Relaxed structures: YGaAl2N4

Films of YGaAl2N4 with (010) faces were cut to different thicknesses. Each has the bulk's composition, and bare surfaces. Indices refer to the conventional cell of the ordered crystal (C2/m). On the hexagonal axes of the simpler crystal in which Ga and Y aren't told apart, (010) is of the type {11-20}. The in-plane lattice was held at the bulk's, and all atoms relaxed.

YGaAl2N4 (C2/m), relaxed in r2SCAN (VASP):
{"group": "C2/m", "cell": {"a": 10.192, "b": 3.057, "c": 5.323, "beta": 99.79}, "sites": [["Al", "4i", 0.2436, 0.5, 0.2374], ["Ga", "2a", 0, 0, 0], ["N", "4i", 0.1338, 0.5, 0.8949], ["N", "4i", 0.1421, 0, 0.3611], ["Y", "2d", 0, 0.5, 0.5]]}

The (010) surface of YGaAl2N4 (C2/m), 4.6 Å film, relaxed in r2SCAN (VASP):
24
Lattice="5.3255 0.0064 0 -1.7412 10.0421 0 0 0 16.0618" pbc="T T F"
Y 2.663 0.003 6.325
Ga -0.871 5.021 6.491
N 4.582 1.366 6.621
N 2.457 3.347 6.581
N 1.128 6.701 6.581
N -0.998 8.683 6.621
Al 0.782 2.466 6.759
Al 2.803 7.583 6.759
Ga 0 0 8.031
N 1.762 1.24 8.031
Al 3.528 2.454 8.031
N -0.198 3.742 8.031
Y 1.792 5.024 8.031
N 3.782 6.306 8.031
Al 0.056 7.594 8.031
N 1.822 8.808 8.031
Al 0.782 2.466 9.303
Al 2.803 7.583 9.303
N 4.582 1.366 9.441
N -0.998 8.683 9.441
N 2.457 3.347 9.481
N 1.128 6.701 9.481
Ga -0.871 5.021 9.571
Y 2.663 0.003 9.736

The (010) surface of YGaAl2N4 (C2/m), 4.6 Å film, relaxed in PBEsol (VASP):
24
Lattice="5.2925 -0.001 0 -1.7443 10.0286 0 0 0 16.0618" pbc="T T F"
Y 2.646 0 6.343
Ga -0.872 5.014 6.49
N 4.556 1.353 6.615
N 2.47 3.371 6.574
N 1.078 6.657 6.574
N -1.008 8.674 6.615
Al 0.792 2.471 6.748
Al 2.756 7.556 6.748
Ga 0 0 8.031
N 1.776 1.241 8.031
Al 3.517 2.451 8.031
N -0.189 3.743 8.031
Y 1.774 5.014 8.031
N 3.737 6.285 8.031
Al 0.032 7.576 8.031
N 1.773 8.786 8.031
Al 0.792 2.471 9.314
Al 2.756 7.556 9.314
N 4.556 1.353 9.447
N -1.008 8.674 9.447
N 2.47 3.371 9.487
N 1.078 6.657 9.487
Ga -0.872 5.014 9.572
Y 2.646 0 9.719

The (010) surface of YGaAl2N4 (C2/m), 6.1 Å film, relaxed in r2SCAN (VASP):
32
Lattice="5.3255 0.0064 0 -1.7412 10.0421 0 0 0 17.5927" pbc="T T F"
Y 2.663 0.003 5.719
N 4.848 1.592 6.157
N -1.263 8.456 6.157
Al 1.157 2.692 6.818
N 2.864 3.767 6.844
N 0.72 6.282 6.844
Al 2.428 7.357 6.818
Ga 0 0 6.968
Ga -0.871 5.021 7.114
N 2.083 1.232 7.321
N 1.502 8.817 7.321
Al 3.877 2.378 7.579
Al -0.293 7.67 7.579
N 0.073 3.54 8.13
N 3.511 6.509 8.13
Y 1.792 5.024 8.45
Y 2.663 0.003 9.143
N 4.382 1.488 9.463
N -0.798 8.561 9.463
Al 0.578 2.649 10.014
Al 3.007 7.399 10.014
N 2.372 3.796 10.272
N 1.212 6.253 10.272
Ga 0 0 10.479
Ga -0.871 5.021 10.625
N 1.591 1.261 10.749
N 1.994 8.788 10.749
Al 3.298 2.336 10.775
Al 0.286 7.713 10.775
N -0.393 3.435 11.436
N 3.977 6.613 11.436
Y 1.792 5.024 11.874

The (010) surface of YGaAl2N4 (C2/m), 6.1 Å film, relaxed in PBEsol (VASP):
32
Lattice="5.2925 -0.001 0 -1.7443 10.0286 0 0 0 17.5927" pbc="T T F"
Y 2.646 0 5.791
N 4.776 1.544 6.189
N -1.228 8.484 6.189
Al 1.102 2.668 6.799
N 2.817 3.746 6.797
N 0.732 6.282 6.797
Al 2.446 7.359 6.799
Ga 0 0 7.086
Ga -0.872 5.014 7.066
N 2.033 1.224 7.393
N 1.515 8.804 7.393
Al 3.809 2.368 7.601
Al -0.261 7.66 7.601
N 0.035 3.553 8.123
N 3.513 6.474 8.123
Y 1.774 5.014 8.391
Y 2.646 0 9.201
N 4.385 1.46 9.469
N -0.837 8.567 9.469
Al 0.611 2.645 9.991
Al 2.937 7.382 9.991
N 2.387 3.79 10.199
N 1.161 6.238 10.199
Ga 0 0 10.527
Ga -0.872 5.014 10.507
N 1.604 1.268 10.796
Al 3.318 2.345 10.794
Al 0.23 7.683 10.794
N 1.944 8.76 10.796
N -0.356 3.47 11.404
N 3.904 6.558 11.404
Y 1.774 5.014 11.802

The (010) surface of YGaAl2N4 (C2/m), 7.7 Å film, relaxed in r2SCAN (VASP):
40
Lattice="5.3255 0.0064 0 -1.7412 10.0421 0 0 0 19.1236" pbc="T T F"
Y 2.663 0.003 6.293
N 2.483 3.347 6.54
N 1.101 6.702 6.54
Ga -0.871 5.021 6.568
N 4.573 1.351 6.65
N -0.988 8.697 6.65
Al 0.761 2.472 6.829
Al 2.823 7.576 6.829
Ga 0 0 7.913
Y 1.792 5.024 7.874
N 1.755 1.342 8
Al 3.566 2.498 7.97
N -0.172 3.75 7.992
N 3.756 6.298 7.992
Al 0.018 7.55 7.97
N 1.829 8.707 8
Y 2.663 0.003 9.562
N 4.571 1.409 9.562
Al 0.945 2.391 9.562
N 2.674 3.559 9.562
Ga -0.871 5.021 9.562
N 0.91 6.49 9.562
Al 2.639 7.658 9.562
N -0.986 8.639 9.562
N 1.755 1.342 11.124
N -0.172 3.75 11.131
N 3.756 6.298 11.131
N 1.829 8.707 11.124
Ga 0 0 11.21
Al 3.566 2.498 11.154
Y 1.792 5.024 11.25
Al 0.018 7.55 11.154
Al 0.761 2.472 12.295
Al 2.823 7.576 12.295
N 4.573 1.351 12.473
N -0.988 8.697 12.473
N 2.483 3.347 12.583
Ga -0.871 5.021 12.556
N 1.101 6.702 12.583
Y 2.663 0.003 12.831

The (010) surface of YGaAl2N4 (C2/m), 7.7 Å film, relaxed in PBEsol (VASP):
40
Lattice="5.2925 -0.001 0 -1.7443 10.0286 0 0 0 19.1236" pbc="T T F"
Y 2.646 0 6.309
N 2.498 3.377 6.535
N 1.05 6.651 6.535
N 4.548 1.343 6.639
Ga -0.872 5.014 6.574
N -1 8.685 6.639
Al 0.777 2.477 6.81
Al 2.771 7.551 6.81
Ga 0 0 7.916
Y 1.774 5.014 7.886
N 1.766 1.333 7.989
Al 3.545 2.488 7.969
N -0.164 3.741 8.007
N 3.712 6.286 8.007
Al 0.004 7.54 7.969
N 1.782 8.695 7.989
Y 2.646 0 9.562
N 4.547 1.387 9.562
Al 0.935 2.407 9.562
N 2.653 3.554 9.562
Ga -0.872 5.014 9.562
N 0.895 6.474 9.562
Al 2.613 7.621 9.562
N -0.999 8.641 9.562
N 1.766 1.333 11.135
N -0.164 3.741 11.116
N 3.712 6.286 11.116
N 1.782 8.695 11.135
Ga 0 0 11.207
Al 3.545 2.488 11.154
Y 1.774 5.014 11.238
Al 0.004 7.54 11.154
Al 0.777 2.477 12.313
Al 2.771 7.551 12.313
N 4.548 1.343 12.484
Ga -0.872 5.014 12.549
N -1 8.685 12.484
N 2.498 3.377 12.589
N 1.05 6.651 12.589
Y 2.646 0 12.814
